Relaxed structures: Hf2PdCu

Films of Hf2PdCu with (110) faces were cut to different thicknesses. Each has the bulk's composition, and bare surfaces. The in-plane lattice was held at the bulk's, and all atoms relaxed.

Hf2PdCu (P4/mmm), relaxed in r2SCAN:
{"group": "P4/mmm", "cell": {"a": 3.27, "c": 6.494}, "sites": [["Cu", "1d", 0.5, 0.5, 0.5], ["Hf", "2g", 0, 0, 0.258], ["Pd", "1c", 0.5, 0.5, 0]]}

Hf2PdCu (P4/mmm), relaxed in PBEsol:
{"group": "P4/mmm", "cell": {"a": 3.258, "c": 6.408}, "sites": [["Cu", "1d", 0.5, 0.5, 0.5], ["Hf", "2g", 0, 0, 0.2574], ["Pd", "1c", 0.5, 0.5, 0]]}

The (110) surface of Hf2PdCu (P4/mmm), 4.6 Å film, relaxed in r2SCAN:
8
Lattice="6.4941 0 0 0 4.6248 0 0 0 15.3039" pbc="T T F"
Hf 1.63 2.312 6.462
Hf 4.864 2.312 6.462
Pd 0 0 6.714
Cu 3.247 0 6.765
Cu 3.247 2.312 8.539
Pd 0 2.312 8.59
Hf 1.63 0 8.842
Hf 4.864 0 8.842

The (110) surface of Hf2PdCu (P4/mmm), 4.6 Å film, relaxed in PBEsol:
8
Lattice="6.4077 0 0 0 4.6077 0 0 0 15.3039" pbc="T T F"
Hf 1.604 2.304 6.508
Hf 4.804 2.304 6.508
Pd 0 0 6.626
Cu 3.204 0 6.687
Cu 3.204 2.304 8.617
Pd 0 2.304 8.678
Hf 1.604 0 8.796
Hf 4.804 0 8.796

The (110) surface of Hf2PdCu (P4/mmm), 6.9 Å film, relaxed in r2SCAN:
12
Lattice="6.4941 0 0 0 4.6248 0 0 0 17.6077" pbc="T T F"
Hf 1.649 2.312 6.471
Hf 4.845 2.312 6.471
Cu 3.247 0 6.643
Pd 0 0 6.657
Hf 1.664 0 8.804
Hf 4.83 0 8.804
Pd 0 2.312 8.804
Cu 3.247 2.312 8.804
Pd 0 0 10.951
Cu 3.247 0 10.964
Hf 1.649 2.312 11.137
Hf 4.845 2.312 11.137

The (110) surface of Hf2PdCu (P4/mmm), 6.9 Å film, relaxed in PBEsol:
12
Lattice="6.4077 0 0 0 4.6077 0 0 0 17.6077" pbc="T T F"
Hf 1.62 2.304 6.509
Hf 4.787 2.304 6.509
Pd 0 0 6.619
Cu 3.204 0 6.64
Hf 1.639 0 8.804
Hf 4.768 0 8.804
Pd 0 2.304 8.804
Cu 3.204 2.304 8.804
Pd 0 0 10.989
Cu 3.204 0 10.967
Hf 1.62 2.304 11.099
Hf 4.787 2.304 11.099

The (110) surface of Hf2PdCu (P4/mmm), 9.2 Å film, relaxed in r2SCAN:
16
Lattice="6.4941 0 0 0 4.6248 0 0 0 19.9116" pbc="T T F"
Hf 1.636 2.312 6.433
Hf 4.858 2.312 6.433
Pd 0 0 6.636
Cu 3.247 0 6.713
Pd 0 2.312 8.621
Cu 3.247 2.312 8.633
Hf 1.656 0 8.845
Hf 4.838 0 8.845
Hf 1.656 2.312 11.067
Hf 4.838 2.312 11.067
Pd 0 0 11.29
Cu 3.247 0 11.279
Cu 3.247 2.312 13.199
Pd 0 2.312 13.276
Hf 1.636 0 13.478
Hf 4.858 0 13.478

The (110) surface of Hf2PdCu (P4/mmm), 9.2 Å film, relaxed in PBEsol:
16
Lattice="6.4077 0 0 0 4.6077 0 0 0 19.9116" pbc="T T F"
Hf 1.615 2.304 6.473
Hf 4.792 2.304 6.473
Pd 0 0 6.635
Cu 3.204 0 6.719
Pd 0 2.304 8.647
Cu 3.204 2.304 8.66
Hf 1.632 0 8.86
Hf 4.776 0 8.86
Hf 1.632 2.304 11.051
Hf 4.776 2.304 11.051
Pd 0 0 11.264
Cu 3.204 0 11.252
Cu 3.204 2.304 13.193
Pd 0 2.304 13.276
Hf 1.615 0 13.438
Hf 4.792 0 13.438
